Relaxed structures: InGa3As4

One point defect at a time was put into InGa3As4: Ga vacancy (site 2 of 2); Ga-on-As antisite (next to 2 Ga and 2 In); In interstitial. The perfect cell has 32 atoms. Its lattice was held, and the atoms relaxed.

InGa3As4 (P-4m2), relaxed in LDA (GPAW):
{"group": "P-4m2", "cell": {"a": 4.048, "c": 11.46}, "sites": [["As", "2g", 0, 0.5, 0.3793], ["As", "2g", 0, 0.5, 0.8613], ["Ga", "1d", 0, 0, 0.5], ["Ga", "2f", 0.5, 0.5, 0.2585], ["In", "1a", 0, 0, 0]]}

A neutral Ga vacancy (site 2 of 2) in InGa3As4 (P-4m2), 32-atom cell, relaxed in LDA (GPAW):
{"group": "I-4m2", "cell": {"a": 8.097, "c": 22.92}, "sites": [["As", "8i", 0, 0.2266, 0.9496], ["As", "8i", 0, 0.247, 0.1804], ["As", "8i", 0, 0.2523, 0.4399], ["As", "8i", 0, 0.2547, 0.6774], ["Ga", "2b", 0, 0, 0.5], ["Ga", "4f", 0, 0.5, 0.5028], ["Ga", "16j", 0.2408, 0.2463, 0.8832], ["In", "2c", 0, 0.5, 0.25], ["In", "2d", 0, 0.5, 0.75], ["In", "4e", 0, 0, 0.2531]]}

A neutral Ga-on-As antisite (next to 2 Ga and 2 In) in InGa3As4 (P-4m2), 32-atom cell, relaxed in LDA (GPAW):
32
Lattice="0 8.0968 0 -8.0968 0 0 4.0484 4.0484 11.4598" pbc="T T T"
In -4.048 4.118 0.032
In -4.048 8.027 0.032
As -6.085 4.027 1.603
As -2.012 4.027 1.603
As -6.085 8.118 1.603
As -2.012 8.118 1.603
Ga -6.097 6.073 2.944
Ga -2 6.073 2.944
Ga -6.091 2.024 3.002
Ga -2.006 2.024 3.002
As -4.048 6.073 4.29
As -4.048 2.024 4.359
As 0 2.024 4.402
As 0 6.073 4.357
Ga -4.048 4.077 5.697
Ga -4.048 8.068 5.697
Ga 0 4.061 5.752
Ga 0 8.084 5.752
As -2.043 4.06 7.104
As 2.043 4.06 7.104
As -2.043 8.085 7.104
As 2.043 8.085 7.104
Ga -2.022 6.073 8.503
Ga 2.022 6.073 8.503
Ga -2.023 10.121 8.466
Ga 2.023 10.121 8.466
Ga 0 10.121 9.795
As -4.048 6.073 9.87
As 0 6.073 9.896
As -4.048 10.121 9.862
In -4.048 4.047 11.452
In -4.048 8.098 11.452

A neutral In interstitial in InGa3As4 (P-4m2), 32-atom cell, relaxed in LDA (GPAW):
33
Lattice="0 8.0968 0 -8.0968 0 0 4.0484 4.0484 11.4598" pbc="T T T"
In -4.045 0.028 0.021
In -8.079 4.039 0.046
In -4.045 4.021 0.021
In -8.079 8.107 0.046
As -6.047 4.122 1.656
As -2.021 4.121 1.66
As -6.047 8.023 1.656
As -2.021 8.024 1.66
Ga -6.102 2.024 2.89
Ga -2.096 2.024 2.912
Ga -6.021 6.073 3.096
Ga -1.936 6.073 3.098
As -0.049 2.024 4.226
As -4.13 2.024 4.313
As -4.007 6.073 4.435
As 0.047 6.073 4.478
Ga -4.177 4.018 5.717
Ga -0.093 3.951 5.684
Ga -4.177 8.127 5.717
Ga -0.093 8.195 5.684
As -2.136 3.956 7.047
As -2.136 8.19 7.047
As 1.892 4.038 7.142
As 1.892 8.107 7.142
Ga -1.713 6.073 8.176
Ga 0.725 6.073 8.192
Ga -2.147 10.121 8.538
Ga 1.878 10.121 8.535
In -4.581 6.073 8.638
As -4.178 10.121 9.89
As -0.131 10.121 9.902
As -2.565 6.073 10.5
As 1.399 6.073 10.526
